Computed properties of LiPdGa2 (Pm-3m)

This crystal was built from LiPdGa2 (Fm-3m) by rearranging the Li and Pd atoms into a pattern of space group Pm-3m.

Method
r2SCAN: meta-GGA DFT (VASP), gave the structure
SevenNet-l3i5: machine-learned potential, relaxed for itself

Computing times, on virtual CPUs of a shared Intel Xeon server
Method | k-points | One run
r2SCAN (VASP) | 6×6×6 | not given
r2SCAN (GPAW) | 6×6×6 | 6.8 min on 8 CPUs
SCAN (GPAW) | 6×6×6 | 2.8 min on 4 CPUs
SevenNet-l3i5 | n/a | 1.2 s on 1 CPU
One run is the wall time to compute the 16-atom cell from scratch, at fixed geometry with those k-points, plus any analysis of its bands, orbitals and charges, which differs between methods.

The density of states is a broadened average over interpolated bands, and can be 20% or more from the value at the Fermi level itself.

Properties
Formation energy (eV/atom): r2SCAN gives −0.467, SevenNet-l3i5 gives −0.493
Volume per atom (Å³): r2SCAN gives 14.55, SevenNet-l3i5 gives 15.43
Density of states within 0.4 eV of E_F (states/eV per atom): r2SCAN gives 0.29

It has no band gap in r2SCAN, and the states at the Fermi level are mainly Pd d and Ga p.

Stability
At 0 K, SevenNet-l3i5 finds it unstable, with imaginary vibration at the zone centre (down to 50i cm⁻¹). In r2SCAN another ordering, of space group Fm-3m, lies 73 meV/atom lower.

Structure
data_LiPdGa2
_symmetry_space_group_name_H-M 'Pm-3m'
_symmetry_Int_Tables_number 221
_cell_length_a 6.152
_cell_length_b 6.152
_cell_length_c 6.152
_cell_angle_alpha 90
_cell_angle_beta 90
_cell_angle_gamma 90
loop_
_atom_site_label
_atom_site_fract_x
_atom_site_fract_y
_atom_site_fract_z
Li1 0 0.5 0.5
Pd1 0 0 0
Ga1 0.2484 0.2484 0.2484
Pd2 0 0 0.5
Li2 0.5 0.5 0.5